Tetragonal Ga5NP4 from first principles

This crystal was derived from Al5NP4 (I-4; itself made from AlP by substitution) by replacing Al by Ga.

Method
Structure relaxed by HSE06 in the program VASP. Relaxed separately: r2SCAN (VASP) and the machine-learned potential MACE-MPA-0+D3(BJ).

Computing times, on virtual CPUs of a shared AMD EPYC server
Method | k-points | One run
HSE06 (VASP) | 3×3×3 | 16 min on 16 CPUs
r2SCAN (VASP) | 5×5×5 | 4.9 min on 2 CPUs
r2SCAN+D4 (VASP) | 5×5×5 | 8.1 min on 1 CPU
TASK (VASP) | 5×5×5 | 9.2 min on 1 CPU
PBE0 (VASP) | 3×3×3 | 5.7 min on 16 CPUs
MACE-MPA-0+D3(BJ) | n/a | under 1 s on 1 CPU
One run is the wall time to compute the 10-atom cell from scratch, at fixed geometry with those k-points, plus any analysis of its bands, orbitals and charges, which differs between methods. Semilocal runs correct the energies, forces and stresses of HSE06 (VASP) for a coarse k-mesh, and a single run's time leaves them out.

The formation energy's elemental references include orthorhombic P. The HSE06 k-mesh is coarse, which can put its gap about 0.05 eV off.

Structure
{"space_group": "I-4 (No. 82)", "abc_angstrom": [8.305, 8.305, 5.264], "angles": [90, 90, 90], "sites": [["N", "2b", 0, 0, 0.5], ["Ga", "8g", 0.3219, 0.412, 0.2138], ["Ga", "2d", 0.5, 0, 0.25], ["P", "8g", 0.1021, 0.2914, 0.0007]]}

Stability
At 0 K, MACE-MPA-0+D3(BJ) finds no imaginary vibration in a supercell of 80 atoms.

Properties
Property | HSE06 | r2SCAN | MACE-MPA-0+D3(BJ)
Band gap (eV) | 2.34 | 1.84 | n/a
Formation energy (eV/atom) | −0.443 | −0.472 | −0.371
Volume per atom (Å³) | 18.15 | 18.11 | 18.03
Bulk modulus (GPa) | n/a | n/a | 87
Harmonic-mean electron mass (m_e) | n/a | 0.130 | n/a
Harmonic-mean hole mass (m_e) | n/a | 0.28 | n/a

In HSE06 the gap is direct; the conduction edge is mainly Ga s and P s. The tight-binding model GFN1-xTB disagrees on the volume per atom, giving 20.38 Å³. PBE0 typically makes a semiconductor's gap 0.5 eV too wide. The hybrid PBE0 in the program VASP disagrees on the band gap, giving 2.97 eV.